Relaxed structures: V2O5

One point defect at a time was put into V2O5: O vacancy (2-fold site); O vacancy (3-fold site); V vacancy. The perfect cell has 28 atoms. Its lattice was held, and the atoms relaxed.

A neutral O vacancy (2-fold site) in V2O5 (Pmmn), 28-atom cell, spin-polarized, relaxed in PBEsol (Quantum ESPRESSO):
27
Lattice="-3.5405 0 -4.3316 3.5405 0 -4.3316 0 -11.5343 0" pbc="T T T"
O -0.002 -9.884 -6.57
V -0.002 -9.847 -4.984
O -0.003 -0.121 -4.605
O -0.002 -7.914 -4.482
O -1.757 -9.557 -4.418
O 1.752 -9.557 -4.417
O -1.77 -5.835 -4.397
O 1.765 -5.835 -4.394
O -0.003 -3.679 -4.354
O -1.783 -2.094 -4.418
O 1.777 -2.094 -4.419
V -1.765 -7.591 -3.958
V 1.76 -7.591 -3.957
V -1.79 -4.144 -3.978
V 1.784 -4.143 -3.977
V -0.003 -1.724 -4.034
O 1.736 -7.551 -2.375
O -1.74 -7.549 -2.376
O -1.852 -4.11 -2.388
O 1.846 -4.106 -2.386
O -0.001 -1.639 -2.292
O -0.003 -10.003 -2.105
V -0.002 -1.765 -0.561
V -0.002 -9.875 -0.527
O -0.003 -3.707 -0.16
O -0.002 -7.93 -0.101
O -0.002 -0.137 -0.058

A neutral O vacancy (3-fold site) in V2O5 (Pmmn), 28-atom cell, spin-polarized, relaxed in PBEsol (Quantum ESPRESSO):
27
Lattice="-3.5405 0 -4.3316 3.5405 0 -4.3316 0 -11.5343 0" pbc="T T T"
O -0.082 -1.725 -6.551
V -0.081 -1.762 -4.964
O -0.081 -11.488 -4.584
O -0.081 -3.695 -4.463
O 3.459 -11.473 -4.373
O -1.861 -9.515 -4.399
O 1.7 -9.515 -4.4
O -1.847 -5.774 -4.376
O 1.687 -5.774 -4.378
O 3.46 -3.679 -4.415
O -1.835 -2.051 -4.398
O 1.674 -2.052 -4.399
O -0.081 -7.93 -4.338
V -0.081 -9.885 -4.015
V -1.867 -7.466 -3.958
V 1.706 -7.466 -3.959
V -1.843 -4.018 -3.938
V 1.682 -4.018 -3.94
O -1.927 -7.501 -2.368
O 1.767 -7.5 -2.37
O -1.819 -4.058 -2.356
O 1.657 -4.06 -2.357
O -0.082 -9.969 -2.273
O -0.08 -1.607 -2.087
V -0.08 -9.844 -0.542
V -0.08 -1.735 -0.509
O -0.08 -7.901 -0.14

A neutral V vacancy in V2O5 (Pmmn), 28-atom cell, spin-polarized, relaxed in PBEsol (Quantum ESPRESSO):
27
Lattice="-3.5405 0 -4.3316 3.5405 0 -4.3316 0 -11.5343 0" pbc="T T T"
O 0 -3.546 -8.658
O 0 -11.478 -8.574
O 0 -1.737 -6.551
V 0 -2.05 -4.994
O 0 -10.26 -4.821
O 0 -3.837 -4.658
O 0 -11.362 -4.356
O -1.943 -5.75 -4.359
O 1.943 -5.75 -4.359
O -1.682 -1.977 -4.396
O 1.682 -1.977 -4.396
O -1.838 -9.402 -4.341
O 1.838 -9.402 -4.341
O 0 -7.552 -4.231
V -1.803 -4.111 -3.98
V 1.803 -4.111 -3.98
V -1.744 -7.563 -3.888
V 1.744 -7.563 -3.888
O -1.627 -4.05 -2.4
O 1.627 -4.05 -2.4
O -1.885 -7.527 -2.309
O 1.885 -7.527 -2.309
O 0 -9.945 -2.134
O 0 -1.516 -2.008
V 0 -9.743 -0.564
V 0 -1.589 -0.427
O 0 -7.813 -0.16
